Trigonal Ta3VC2N2 from first principles

Ta3VC2N2 was built from Nb3VC2N2 (P3m1; itself made from NbN by substitution) by replacing Nb by Ta.

How was it computed?
We optimised the atoms and lattice with plane-wave PBEsol in Quantum ESPRESSO, keeping the symmetry. For comparison we relaxed it with the machine-learned potential PET-OMAD-S.

Computing times, on virtual CPUs of a shared server
Method | k-points | One run
PBEsol (Quantum ESPRESSO) | 15×15×4 | 2.2 min on 8 CPUs
r2SCAN (VASP) | 15×15×4 | not given
PET-OMAD-S | n/a | under 1 s on 1 CPU
One run is the wall time to compute the 8-atom cell from scratch, at fixed geometry with those k-points, plus any analysis of its bands, orbitals and charges, which differs between methods.

The density of states is a broadened average over interpolated bands, and can be 20% or more from the value at the Fermi level itself. The formation energy's elemental references include diamond-cubic C.

Where are the atoms?
Trigonal, P3m1 (No. 156), with a = 2.933 Å, c = 11.189 Å
C 1a (0, 0, 0.0104), 1a (0, 0, 0.4966)
N 1a (0, 0, 0.2412), 1a (0, 0, 0.7530)
V 1b (1/3, 2/3, 0.1240)
Ta 1b (1/3, 2/3, 0.3690), 1b (1/3, 2/3, 0.6233), 1b (1/3, 2/3, 0.8824)

What does the calculation predict?
Property | Method and value
Formation energy (eV/atom) | PBEsol gives −0.793, PET-OMAD-S gives −0.818
Volume per atom (Å³) | PBEsol gives 10.42, PET-OMAD-S gives 10.42
Bulk modulus (GPa) | PET-OMAD-S gives 295
Density of states at E_F (states/eV per atom) | PBEsol gives 0.58

It has no band gap in PBEsol, and the states at the Fermi level are mainly Ta d and V d.

What is known of its stability?
At 0 K, PET-OMAD-S finds no imaginary vibration in a supercell of 32 atoms.